Computed properties of FeCoNi (Pmc21)

This crystal was modelled from FeCo2 (P-6m2; itself made from Co by substitution) by making a 2 + 2 superlattice of Co and Ni (11-20) planes.

The geometry is from PBE (VASP, 450 eV cutoff) under symmetry constraints. Values from the machine-learned potential PET-OMat-S follow a separate relaxation.

Computing times, on virtual CPUs of a shared server
Method | k-points | One run
PBE (VASP) | 8×7×3 | 9.5 min on 16 CPUs
PET-OMat-S | n/a | under 1 s on 1 CPU
One run is the wall time to compute the 24-atom cell from scratch, at fixed geometry with those k-points, plus any analysis of its bands, orbitals and charges, which differs between methods.

The density of states is a broadened average over interpolated bands, and can be 20% or more from the value at the Fermi level itself. The spins were started parallel, and another order may lie lower.

data_FeCoNi
_symmetry_space_group_name_H-M 'Pmc21'
_symmetry_Int_Tables_number 26
_cell_length_a 12.277
_cell_length_b 5.034
_cell_length_c 4.324
_cell_angle_alpha 90
_cell_angle_beta 90
_cell_angle_gamma 90
loop_
_atom_site_label
_atom_site_fract_x
_atom_site_fract_y
_atom_site_fract_z
Fe1 0.3333 0.1267 0.5028
Fe2 0.3307 0.3774 0.0004
Ni1 0.1663 0.1228 0.1691
Co1 0.1612 0.6237 0.1647
Ni2 0 0.1241 0.4984
Co2 0 0.372 0.0013
Ni3 0.5 0.1259 0.1627
Co3 0.5 0.6268 0.1637

Formation energy (eV/atom): PBE gives 0.027, PET-OMat-S gives 0.024
Spin moment per atom (μB): PBE gives 1.58
Volume per atom (Å³): PBE gives 11.13, PET-OMat-S gives 11.06
Bulk modulus (GPa): PET-OMat-S gives 126
Density of states within 0.4 eV of E_F (states/eV per atom): PBE gives 1.14

It has no band gap in PBE, and the states at the Fermi level are mainly Co d, Fe d and Ni d.

A sample of this composition has been made, with a cell that fits Fm-3m (quoted by Samolyuk et al., 2018).

At 0 K, PET-OMat-S finds no imaginary vibration at the zone centre. In PBE it is unstable against its elements.